Relaxed structures: Cd3MgS2Se2

One point defect at a time was put into Cd3MgS2Se2: Cd vacancy (site 2 of 2); Cd interstitial. The perfect cell has 32 atoms. Its lattice was held, and the atoms relaxed.

A neutral Cd vacancy (site 2 of 2) in Cd3MgS2Se2 (Cmm2), 32-atom cell, spin-polarized, relaxed in r2SCAN (VASP):
{"group": "Fmm2", "cell": {"a": 16.829, "b": 16.862, "c": 11.902}, "sites": [["Cd", "4a", 0, 0, 0.2526], ["Cd", "8b", 0.25, 0.25, 0.2552], ["Cd", "16e", 0.1239, 0.1202, 0.9879], ["Cd", "16e", 0.1254, 0.1234, 0.4974], ["Mg", "8c", 0, 0.2492, 0.7618], ["Mg", "8d", 0.2497, 0, 0.7592], ["S", "8d", 0.1262, 0, 0.8636], ["S", "8d", 0.127, 0, 0.372], ["S", "16e", 0.1222, 0.2491, 0.3748], ["Se", "8c", 0, 0.1249, 0.6323], ["Se", "8c", 0, 0.1304, 0.1266], ["Se", "16e", 0.2479, 0.1216, 0.1279]]}

A neutral Cd vacancy (site 2 of 2) in Cd3MgS2Se2 (Cmm2), 32-atom cell, spin-polarized, relaxed in PBEsol (Quantum ESPRESSO) (doubtful):
{"group": "Fmm2", "cell": {"a": 16.732, "b": 16.744, "c": 11.832}, "sites": [["Cd", "4a", 0, 0, 0.2512], ["Cd", "8b", 0.25, 0.25, 0.2555], ["Cd", "16e", 0.1202, 0.1239, 0.4972], ["Cd", "16e", 0.1249, 0.1208, 0.9892], ["Mg", "8c", 0, 0.2427, 0.757], ["Mg", "8d", 0.2486, 0, 0.7601], ["S", "8d", 0.1247, 0, 0.8668], ["S", "8d", 0.1262, 0, 0.3714], ["S", "16e", 0.1224, 0.2495, 0.3742], ["Se", "8c", 0, 0.1115, 0.6373], ["Se", "8c", 0, 0.1313, 0.1262], ["Se", "16e", 0.2496, 0.1224, 0.6259]]}

A neutral Cd interstitial in Cd3MgS2Se2 (Cmm2), 32-atom cell, relaxed in r2SCAN (VASP):
{"group": "Fmm2", "cell": {"a": 16.829, "b": 16.862, "c": 11.902}, "sites": [["Cd", "4a", 0, 0, 0.2577], ["Cd", "4a", 0, 0, 0.7584], ["Cd", "4a", 0, 0, 0.9905], ["Cd", "8b", 0.25, 0.25, 0.2558], ["Cd", "16e", 0.1247, 0.1247, 0.4985], ["Cd", "16e", 0.1288, 0.1251, 0.9869], ["Mg", "8c", 0, 0.2456, 0.7659], ["Mg", "8d", 0.234, 0, 0.2485], ["S", "8d", 0.1226, 0, 0.377], ["S", "8d", 0.1496, 0, 0.8619], ["S", "16e", 0.1228, 0.2482, 0.3736], ["Se", "8c", 0, 0.1278, 0.6321], ["Se", "8c", 0, 0.1348, 0.1336], ["Se", "16e", 0.2482, 0.1234, 0.1273]]}

A neutral Cd interstitial in Cd3MgS2Se2 (Cmm2), 32-atom cell, relaxed in PBEsol (Quantum ESPRESSO):
{"group": "Fmm2", "cell": {"a": 16.732, "b": 16.744, "c": 11.832}, "sites": [["Cd", "4a", 0, 0, 0.2556], ["Cd", "4a", 0, 0, 0.7551], ["Cd", "4a", 0, 0, 0.9929], ["Cd", "8b", 0.25, 0.25, 0.2548], ["Cd", "16e", 0.1248, 0.1248, 0.4968], ["Cd", "16e", 0.1276, 0.125, 0.9893], ["Mg", "8c", 0, 0.2436, 0.7688], ["Mg", "8d", 0.2354, 0, 0.2494], ["S", "8d", 0.1223, 0, 0.3767], ["S", "8d", 0.1447, 0, 0.8611], ["S", "16e", 0.1244, 0.249, 0.3745], ["Se", "8c", 0, 0.1277, 0.6296], ["Se", "8c", 0, 0.1362, 0.1349], ["Se", "16e", 0.2487, 0.1236, 0.1261]]}
